Relaxed structures: HfZrO4

A uniaxial stress strained HfZrO4 along [001]. Positive strain is tensile. The atoms and the rest of the lattice relaxed, so that the only stress is the imposed one.

HfZrO4 (I41/a), +0.5% uniaxial strain along [001], relaxed in r2SCAN (VASP):
{"group": "I4_1/a", "origin": 2, "cell": {"a": 5.064, "c": 10.454}, "sites": [["Hf", "4b", 0, 0.25, 0.625], ["O", "16f", 0.2451, 0.499, 0.7229], ["Zr", "4a", 0, 0.25, 0.125]]}

HfZrO4 (I41/a), +0.5% uniaxial strain along [001], relaxed in PBE (Quantum ESPRESSO):
{"group": "I4_1/a", "origin": 2, "cell": {"a": 5.106, "c": 10.573}, "sites": [["Hf", "4b", 0, 0.25, 0.625], ["O", "16f", 0.2465, 0.0028, 0.7784], ["Zr", "4a", 0, 0.25, 0.125]]}

HfZrO4 (I41/a), +1% uniaxial strain along [001], relaxed in r2SCAN (VASP):
{"group": "I4_1/a", "origin": 2, "cell": {"a": 5.061, "c": 10.506}, "sites": [["Hf", "4b", 0, 0.25, 0.625], ["O", "16f", 0.2449, 0.4991, 0.7222], ["Zr", "4a", 0, 0.25, 0.125]]}

HfZrO4 (I41/a), +1% uniaxial strain along [001], relaxed in PBE (Quantum ESPRESSO):
{"group": "I4_1/a", "origin": 2, "cell": {"a": 5.103, "c": 10.625}, "sites": [["Hf", "4b", 0, 0.25, 0.625], ["O", "16f", 0.2467, 0.0027, 0.7792], ["Zr", "4a", 0, 0.25, 0.125]]}

HfZrO4 (I41/a), +1.5% uniaxial strain along [001], relaxed in r2SCAN (VASP):
{"group": "I4_1/a", "origin": 2, "cell": {"a": 5.059, "c": 10.558}, "sites": [["Hf", "4b", 0, 0.25, 0.625], ["O", "16f", 0.2448, 0.4992, 0.7215], ["Zr", "4a", 0, 0.25, 0.125]]}

HfZrO4 (I41/a), +1.5% uniaxial strain along [001], relaxed in PBE (Quantum ESPRESSO):
{"group": "I4_1/a", "origin": 2, "cell": {"a": 5.101, "c": 10.678}, "sites": [["Hf", "4b", 0, 0.25, 0.625], ["O", "16f", 0.2468, 0.0026, 0.7798], ["Zr", "4a", 0, 0.25, 0.125]]}

HfZrO4 (I41/a), +1.5% uniaxial strain along [001], other dimensions held, relaxed in r2SCAN (VASP):
{"group": "I4_1/a", "origin": 2, "cell": {"a": 5.066, "c": 10.558}, "sites": [["Hf", "4b", 0, 0.25, 0.625], ["O", "16f", 0.2447, 0.4992, 0.7213], ["Zr", "4a", 0, 0.25, 0.125]]}

HfZrO4 (I41/a), +1.5% uniaxial strain along [001], other dimensions held, relaxed in PBE (Quantum ESPRESSO):
{"group": "I4_1/a", "origin": 2, "cell": {"a": 5.108, "c": 10.678}, "sites": [["Hf", "4b", 0, 0.25, 0.625], ["O", "16f", 0.2468, 0.0027, 0.78], ["Zr", "4a", 0, 0.25, 0.125]]}
